Relaxed structures: SrAg6Zn6

One point defect at a time was put into SrAg6Zn6: Zn vacancy (site 1 of 2); Ag vacancy (site 1 of 3); Zn-on-Ag antisite (site 2 of 3). The perfect cell has 26 atoms. Its lattice was held, and the atoms relaxed.

SrAg6Zn6 (C2/m), relaxed in r2SCAN:
{"group": "C2/m", "cell": {"a": 10.597, "b": 9.368, "c": 5.162, "beta": 119.15}, "sites": [["Ag", "4g", 0, 0.3492, 0], ["Ag", "4i", 0.149, 0.5, 0.6492], ["Ag", "4i", 0.2095, 0, 0.7092], ["Sr", "2a", 0, 0, 0], ["Zn", "4e", 0.25, 0.25, 0], ["Zn", "4f", 0.25, 0.25, 0.5], ["Zn", "4h", 0, 0.2328, 0.5]]}

SrAg6Zn6 (C2/m), relaxed in PBEsol:
{"group": "C2/m", "cell": {"a": 10.508, "b": 9.26, "c": 5.119, "beta": 119.15}, "sites": [["Ag", "4g", 0, 0.3499, 0], ["Ag", "4i", 0.149, 0.5, 0.6489], ["Ag", "4i", 0.2088, 0, 0.7091], ["Sr", "2a", 0, 0, 0], ["Zn", "4e", 0.25, 0.25, 0], ["Zn", "4f", 0.25, 0.25, 0.5], ["Zn", "4h", 0, 0.2314, 0.5]]}

A neutral Zn vacancy (site 1 of 2) in SrAg6Zn6 (C2/m), 26-atom cell, relaxed in r2SCAN:
25
Lattice="-2.5811 4.6276 -4.6841 2.5811 -4.6276 -4.6841 -7.7433 -4.6276 4.6841" pbc="T T T"
Zn -1.286 -2.307 -7.015
Zn -1.27 2.275 -7.023
Ag 0.024 -0.086 -6.091
Ag 0.006 -2.819 -4.679
Ag -5.185 -2.438 -4.699
Ag -2.518 -1.382 -4.663
Ag -2.644 1.382 -4.663
Sr -7.585 -4.637 -4.636
Sr -2.739 -4.618 -4.636
Ag 0.006 -0.086 -3.252
Ag -5.168 0.086 -3.252
Zn 0 -4.628 -2.508
Zn -3.909 -6.906 -2.336
Zn -1.311 -6.903 -2.339
Zn -6.416 -2.349 -2.336
Zn -3.896 -2.29 -2.348
Zn -1.295 -2.32 -2.331
Zn -7.743 0 -2.255
Zn -2.581 0 -2.152
Ag -2.606 -4.542 -1.407
Ag -5.251 -6 -0.065
Ag -5.073 -3.255 -0.065
Ag -7.721 -2.19 -0.015
Ag -2.587 -1.808 0.005
Zn -9.009 -2.338 2.336

A neutral Zn vacancy (site 1 of 2) in SrAg6Zn6 (C2/m), 26-atom cell, relaxed in PBEsol:
25
Lattice="-2.5594 4.5883 -4.6301 2.5594 -4.5883 -4.6301 -7.6783 -4.5883 4.6301" pbc="T T T"
Zn -1.278 -2.292 -6.939
Zn -1.264 2.264 -6.946
Ag 0.017 -0.077 -6.013
Ag -5.139 -2.447 -4.653
Sr -7.541 -4.595 -4.587
Sr -2.696 -4.582 -4.587
Ag 0.005 -2.783 -4.629
Ag -2.505 -1.37 -4.612
Ag -2.614 1.37 -4.612
Ag 0.009 -0.064 -3.222
Ag -5.128 0.064 -3.222
Zn 0 -4.588 -2.485
Zn -1.295 -6.852 -2.316
Zn -3.876 -6.822 -2.315
Zn -6.362 -2.355 -2.315
Zn -3.862 -2.293 -2.323
Zn -1.282 -2.296 -2.308
Zn -7.678 0 -2.188
Zn -2.559 0 -2.127
Ag -2.577 -4.511 -1.383
Ag -5.197 -5.948 -0.048
Ag -5.041 -3.229 -0.048
Ag -7.658 -2.141 -0.023
Ag -2.564 -1.806 0.001
Zn -8.935 -2.295 2.307

A neutral Ag vacancy (site 1 of 3) in SrAg6Zn6 (C2/m), 26-atom cell, relaxed in r2SCAN:
25
Lattice="-2.5811 4.6276 -4.6841 2.5811 -4.6276 -4.6841 -7.7433 -4.6276 4.6841" pbc="T T T"
Zn -1.293 -2.295 -7.025
Zn -1.302 2.329 -7.001
Ag -5.184 -2.583 -4.684
Ag 0.023 -2.619 -4.684
Ag -2.567 -1.364 -4.684
Ag -2.613 1.399 -4.684
Ag -5.166 0.001 -3.252
Zn -5.164 -4.66 -2.494
Zn 0 -4.612 -2.514
Zn -1.302 2.329 -2.367
Zn -6.439 -2.328 -2.318
Zn -3.872 -2.322 -2.342
Zn -1.293 -2.295 -2.343
Zn -6.453 2.305 -2.342
Zn -7.745 -0.033 -2.19
Zn -2.581 0.015 -2.17
Ag -7.741 -4.626 -1.429
Ag -2.585 -4.627 -1.432
Sr -5.153 -9.156 0
Ag -5.132 -3.466 0
Ag -7.73 -2.001 0
Ag -2.597 -1.939 0
Sr -5.174 -0.02 0
Ag -7.741 -4.626 1.429
Zn -6.439 -2.328 2.318

A neutral Ag vacancy (site 1 of 3) in SrAg6Zn6 (C2/m), 26-atom cell, relaxed in PBEsol:
25
Lattice="-2.5594 4.5883 -4.6301 2.5594 -4.5883 -4.6301 -7.6783 -4.5883 4.6301" pbc="T T T"
Zn -1.283 -2.274 -6.943
Zn -1.291 2.314 -6.924
Ag -5.137 -2.574 -4.63
Ag 0.02 -2.604 -4.63
Ag -2.547 -1.353 -4.63
Ag -2.591 1.384 -4.63
Ag -5.12 0 -3.221
Zn -5.12 -4.614 -2.493
Zn -0.001 -4.572 -2.502
Zn -6.386 -2.304 -2.292
Zn -3.839 -2.302 -2.314
Zn -1.283 -2.274 -2.317
Zn -6.398 2.287 -2.316
Zn -1.291 2.314 -2.337
Zn -7.679 -0.026 -2.137
Zn -2.56 0.016 -2.128
Ag -7.678 -4.581 -1.406
Ag -2.56 -4.588 -1.409
Sr -5.112 -9.085 0
Ag -5.091 -3.451 0
Ag -7.664 -1.978 0
Ag -2.576 -1.927 0
Sr -5.128 -0.025 0
Ag -7.678 -4.581 1.406
Zn -6.386 -2.304 2.292

A neutral Zn-on-Ag antisite (site 2 of 3) in SrAg6Zn6 (C2/m), 26-atom cell, relaxed in r2SCAN:
26
Lattice="-2.5811 4.6276 -4.6841 2.5811 -4.6276 -4.6841 -7.7433 -4.6276 4.6841" pbc="T T T"
Ag 0.001 -0.012 -6.098
Sr -7.724 -4.617 -4.684
Sr -2.598 -4.625 -4.684
Ag -5.162 -2.668 -4.684
Ag 0.001 -2.694 -4.684
Ag -2.58 -1.361 -4.684
Ag -2.513 1.404 -4.684
Ag -5.162 0.006 -3.272
Ag 0.001 -0.012 -3.27
Zn -5.163 -4.619 -2.507
Zn 0.001 -4.628 -2.516
Zn -9.03 -2.301 -2.32
Zn -6.46 -2.297 -2.325
Zn -3.874 -2.313 -2.34
Zn -1.286 -2.316 -2.337
Zn -3.867 2.312 -2.347
Zn -7.744 0.009 -2.177
Zn -2.58 0 -2.168
Ag -2.581 -4.621 -1.412
Ag -5.161 -5.985 0
Ag -5.235 -3.215 0
Zn -7.743 -2.105 0
Ag -2.582 -1.963 0
Zn -9.03 -2.301 2.32
Zn -6.46 -2.297 2.325
Zn -3.874 -2.313 2.34

A neutral Zn-on-Ag antisite (site 2 of 3) in SrAg6Zn6 (C2/m), 26-atom cell, relaxed in PBEsol:
26
Lattice="-2.5594 4.5883 -4.6301 2.5594 -4.5883 -4.6301 -7.6783 -4.5883 4.6301" pbc="T T T"
Ag 0.002 -0.011 -6.024
Sr -7.659 -4.578 -4.63
Sr -2.577 -4.584 -4.63
Ag -5.117 -2.653 -4.63
Ag -0.001 -2.675 -4.63
Ag -2.559 -1.349 -4.63
Ag -2.496 1.392 -4.63
Ag -5.119 0.005 -3.24
Ag 0.002 -0.011 -3.236
Zn -5.121 -4.579 -2.49
Zn 0.002 -4.589 -2.501
Zn -3.847 -6.865 -2.326
Zn -8.953 -2.283 -2.299
Zn -6.406 -2.277 -2.304
Zn -3.842 -2.293 -2.311
Zn -1.275 -2.298 -2.31
Zn -3.835 2.291 -2.321
Zn -7.68 0.009 -2.14
Zn -2.557 0 -2.129
Ag -2.56 -4.584 -1.39
Ag -5.118 -5.933 0
Ag -5.187 -3.187 0
Zn -7.679 -2.08 0
Ag -2.559 -1.938 0
Zn -8.953 -2.283 2.299
Zn -3.842 -2.293 2.311
